Relaxed structures: MoTe2

A uniaxial stress strained MoTe2 along [11-20]. Positive strain is tensile. The atoms and the rest of the lattice relaxed, so that the only stress is the imposed one.

MoTe2 (P63/mmc), -1% uniaxial strain along [11-20], relaxed in r2SCAN+rVV10 (VASP):
{"group": "Cmcm", "cell": {"a": 3.511, "b": 6.157, "c": 14.231}, "sites": [["Mo", "4c", 0, 0.3333, 0.25], ["Te", "8f", 0, 0.3342, 0.6234]]}

MoTe2 (P63/mmc), -1% uniaxial strain along [11-20], relaxed in rev-vdW-DF2 (Quantum ESPRESSO):
{"group": "Cmcm", "cell": {"a": 3.514, "b": 6.162, "c": 14.13}, "sites": [["Mo", "4c", 0, 0.3333, 0.25], ["Te", "8f", 0, 0.3344, 0.621]]}

MoTe2 (P63/mmc), +1% uniaxial strain along [11-20], relaxed in r2SCAN+rVV10 (VASP):
{"group": "Cmcm", "cell": {"a": 3.582, "b": 6.127, "c": 14.175}, "sites": [["Mo", "4c", 0, 0.3338, 0.75], ["Te", "8f", 0, 0.3319, 0.1236]]}

MoTe2 (P63/mmc), +1% uniaxial strain along [11-20], relaxed in rev-vdW-DF2 (Quantum ESPRESSO):
{"group": "Cmcm", "cell": {"a": 3.585, "b": 6.132, "c": 14.073}, "sites": [["Mo", "4c", 0, 0.3333, 0.75], ["Te", "8f", 0, 0.3323, 0.1213]]}

MoTe2 (P63/mmc), +2% uniaxial strain along [11-20], relaxed in r2SCAN+rVV10 (VASP):
{"group": "Cmcm", "cell": {"a": 3.617, "b": 6.111, "c": 14.147}, "sites": [["Mo", "4c", 0, 0.3337, 0.75], ["Te", "8f", 0, 0.3311, 0.1237]]}

MoTe2 (P63/mmc), +2% uniaxial strain along [11-20], relaxed in rev-vdW-DF2 (Quantum ESPRESSO):
{"group": "Cmcm", "cell": {"a": 3.62, "b": 6.116, "c": 14.044}, "sites": [["Mo", "4c", 0, 0.3337, 0.75], ["Te", "8f", 0, 0.3309, 0.1213]]}

MoTe2 (P63/mmc), +2% uniaxial strain along [11-20], other dimensions held, relaxed in r2SCAN+rVV10 (VASP):
{"group": "Cmcm", "cell": {"a": 3.617, "b": 6.142, "c": 14.205}, "sites": [["Mo", "4c", 0, 0.3329, 0.75], ["Te", "8f", 0, 0.3323, 0.1244]]}

MoTe2 (P63/mmc), +2% uniaxial strain along [11-20], other dimensions held, relaxed in rev-vdW-DF2 (Quantum ESPRESSO):
{"group": "Cmcm", "cell": {"a": 3.62, "b": 6.147, "c": 14.102}, "sites": [["Mo", "4c", 0, 0.3336, 0.75], ["Te", "8f", 0, 0.3314, 0.122]]}
